Relaxed structures: BAlN2

The outermost plane of Al on both faces of a (11-20) film of BAlN2 was replaced by Sc, In or Sb. The film has 24 atoms in its cell. They relaxed, at the in-plane lattice that an earlier step gave it.

A (11-20) film of BAlN2, about 9 Å thick (on the ordered crystal's own axes), relaxed in PBEsol (VASP):
24
Lattice="4.6747 0 0 0 4.942 0 0 0 20.1264" pbc="T T F"
N 3.249 4.125 6.349
Al 2.349 2.577 6.487
N 0.594 2.626 6.904
B 4.548 3.939 6.943
N 3.093 1.638 7.844
Al 2.363 4.917 7.789
N 0.453 0.024 7.976
B 4.627 1.654 7.994
Al 2.3 2.443 9.318
N 3.026 4.118 9.321
N 0.395 2.418 9.426
B 4.557 4.114 9.412
B 4.557 1.643 10.714
N 0.395 4.889 10.7
N 3.026 1.647 10.805
Al 2.3 4.914 10.808
B 4.627 4.125 12.132
N 0.453 2.495 12.151
Al 2.363 2.446 12.337
N 3.093 4.109 12.282
N 0.594 0.155 13.222
B 4.548 1.468 13.184
Al 2.349 0.106 13.64
N 3.249 1.654 13.778

A (11-20) film of BAlN2, about 9 Å thick (on the ordered crystal's own axes), with Sc for the outermost Al, relaxed in PBEsol (VASP):
24
Lattice="4.6747 0 0 0 4.942 0 0 0 20.4549" pbc="T T F"
Sc 2.484 2.369 6.291
N 3.249 4.22 6.465
N 0.535 2.624 7.003
B 4.538 3.968 7.106
N 3.072 1.65 8.044
Al 2.352 4.896 7.961
N 0.446 0.022 8.152
B 4.606 1.686 8.171
Al 2.294 2.46 9.482
N 3.027 4.129 9.487
N 0.395 2.442 9.581
B 4.555 4.128 9.579
B 4.555 1.657 10.876
N 0.395 4.913 10.874
N 3.027 1.658 10.968
Al 2.294 4.931 10.973
N 0.446 2.493 12.302
B 4.606 4.157 12.284
N 3.072 4.121 12.411
Al 2.352 2.425 12.494
B 4.538 1.497 13.349
N 0.535 0.153 13.452
N 3.249 1.749 13.99
Sc 2.484 4.84 14.164

A (11-20) film of BAlN2, about 9 Å thick (on the ordered crystal's own axes), with In for the outermost Al, relaxed in PBEsol (VASP):
24
Lattice="4.6747 0 0 0 4.942 0 0 0 20.4549" pbc="T T F"
In 2.435 2.427 6.285
N 3.296 4.324 6.408
N 0.433 2.596 6.993
B 4.547 3.982 7.067
Al 2.369 4.904 7.946
N 0.466 0.008 8.132
N 3.085 1.615 8.099
B 4.604 1.657 8.167
Al 2.305 2.444 9.511
N 3.041 4.106 9.465
N 0.408 2.43 9.592
B 4.566 4.102 9.573
B 4.566 1.631 10.882
N 0.408 4.901 10.863
Al 2.305 4.915 10.944
N 3.041 1.635 10.99
N 0.466 2.479 12.323
B 4.604 4.128 12.288
N 3.085 4.086 12.356
Al 2.369 2.433 12.509
B 4.547 1.511 13.388
N 0.433 0.125 13.462
N 3.296 1.853 14.047
In 2.435 4.898 14.17

A (11-20) film of BAlN2, about 9 Å thick (on the ordered crystal's own axes), with Sb for the outermost Al, relaxed in PBEsol (VASP):
24
Lattice="4.6747 0 0 0 4.942 0 0 0 20.4549" pbc="T T F"
Sb 2.443 2.348 6.121
N 3.251 4.172 6.577
N 0.55 2.636 7.038
B 4.557 3.966 7.136
N 3.08 1.657 7.992
Al 2.35 4.91 7.993
N 0.455 0.045 8.157
B 4.623 1.68 8.154
Al 2.289 2.47 9.449
N 3.021 4.138 9.518
N 0.388 2.441 9.581
B 4.549 4.133 9.591
N 3.021 1.667 10.936
B 4.549 1.662 10.864
N 0.388 4.912 10.874
Al 2.289 4.941 11.006
N 0.455 2.516 12.298
B 4.623 4.151 12.301
Al 2.35 2.439 12.462
N 3.08 4.128 12.463
B 4.557 1.495 13.319
N 0.55 0.165 13.417
N 3.251 1.701 13.878
Sb 2.443 4.819 14.334
